Relaxed structures: SrRh2Ga2

One point defect at a time was put into SrRh2Ga2: Ga vacancy; Sr vacancy; N interstitial. The perfect cell has 25 atoms. Its lattice was held, and the atoms relaxed.

A neutral Ga vacancy in SrRh2Ga2 (I4/mmm), 25-atom cell, relaxed in r2SCAN:
{"group": "I4", "cell": {"a": 9.761, "c": 10.096}, "sites": [["Ga", "2a", 0, 0, 0.1475], ["Ga", "8c", 0.0964, 0.7045, 0.663], ["Ga", "8c", 0.1078, 0.6974, 0.9436], ["Rh", "4b", 0, 0.5, 0.0508], ["Rh", "8c", 0.0937, 0.1846, 0.5451], ["Rh", "8c", 0.0979, 0.2055, 0.0516], ["Sr", "2a", 0, 0, 0.8056], ["Sr", "8c", 0.1004, 0.7015, 0.2992]]}

A neutral Ga vacancy in SrRh2Ga2 (I4/mmm), 25-atom cell, relaxed in PBEsol:
{"group": "I4", "cell": {"a": 9.668, "c": 10.049}, "sites": [["Ga", "2a", 0, 0, 0.1552], ["Ga", "8c", 0.0966, 0.705, 0.6647], ["Ga", "8c", 0.1086, 0.6977, 0.9415], ["Rh", "4b", 0, 0.5, 0.0506], ["Rh", "8c", 0.0924, 0.1824, 0.5428], ["Rh", "8c", 0.0972, 0.205, 0.0521], ["Sr", "2a", 0, 0, 0.8073], ["Sr", "8c", 0.1006, 0.7007, 0.2991]]}

A neutral Sr vacancy in SrRh2Ga2 (I4/mmm), 25-atom cell, relaxed in r2SCAN:
{"group": "I4/m", "cell": {"a": 9.761, "c": 10.096}, "sites": [["Ga", "4e", 0, 0, 0.359], ["Ga", "16i", 0.0984, 0.7036, 0.136], ["Rh", "4d", 0, 0.5, 0.25], ["Rh", "16i", 0.1009, 0.2018, 0.2524], ["Sr", "8h", 0.1002, 0.7, 0.5]]}

A neutral Sr vacancy in SrRh2Ga2 (I4/mmm), 25-atom cell, relaxed in PBEsol:
{"group": "I4/m", "cell": {"a": 9.668, "c": 10.049}, "sites": [["Ga", "4e", 0, 0, 0.3624], ["Ga", "16i", 0.0978, 0.7044, 0.1339], ["Rh", "4d", 0, 0.5, 0.25], ["Rh", "16i", 0.1012, 0.2019, 0.2535], ["Sr", "8h", 0.0998, 0.6997, 0.5]]}

A neutral N interstitial in SrRh2Ga2 (I4/mmm), 25-atom cell, relaxed in r2SCAN:
26
Lattice="2.1827 -6.548 -5.048 -6.548 -2.1827 -5.048 -2.1827 6.548 -5.048" pbc="T T T"
Rh -4.247 -2.236 -12.773
Rh -6.568 0.046 -12.773
Sr -4.573 -4.245 -10.096
Sr -4.558 -0.28 -10.096
Ga -2.178 -6.559 -8.774
Ga -2.187 -2.316 -8.774
Ga -6.487 2.106 -8.774
Ga -2.244 2.114 -8.774
Rh 0.02 -2.373 -7.725
Rh -2.301 -0.092 -7.725
Rh -2.183 -4.438 -7.572
Rh -4.365 2.11 -7.572
Rh -4.247 -2.236 -7.419
Rh -6.568 0.046 -7.419
Ga 0 -0.073 -6.885
Ga -4.304 -4.442 -6.37
Ga -0.061 -4.434 -6.37
Ga -4.361 -0.011 -6.37
Ga -4.37 4.232 -6.37
Sr -1.99 -2.048 -5.048
N 0.001 -0.073 -5.048
Sr -1.975 1.917 -5.048
Sr -2.183 6.475 -5.048
Ga 0 -0.073 -3.211
Rh 0.02 -2.373 -2.371
Rh -2.301 -0.092 -2.371

A neutral N interstitial in SrRh2Ga2 (I4/mmm), 25-atom cell, relaxed in PBEsol:
26
Lattice="2.1618 -6.4854 -5.0243 -6.4854 -2.1618 -5.0243 -2.1618 6.4854 -5.0243" pbc="T T T"
Rh -4.196 -2.213 -12.714
Rh -6.506 0.056 -12.714
Sr -4.532 -4.201 -10.049
Sr -4.518 -0.28 -10.049
Ga -2.161 -6.495 -8.757
Ga -2.163 -2.296 -8.757
Ga -6.423 2.089 -8.757
Ga -2.224 2.091 -8.757
Rh 0.021 -2.361 -7.69
Rh -2.289 -0.093 -7.69
Rh -2.162 -4.396 -7.536
Rh -4.324 2.09 -7.536
Rh -4.196 -2.213 -7.383
Rh -6.506 0.056 -7.383
Ga 0 -0.072 -6.861
Ga -4.262 -4.396 -6.316
Ga -0.062 -4.395 -6.316
Ga -4.323 -0.01 -6.316
Ga -4.325 4.19 -6.316
Sr -1.967 -2.025 -5.024
N 0 -0.072 -5.024
Sr -1.953 1.895 -5.024
Sr -2.162 6.413 -5.024
Ga 0 -0.072 -3.188
Rh 0.021 -2.361 -2.359
Rh -2.289 -0.093 -2.359
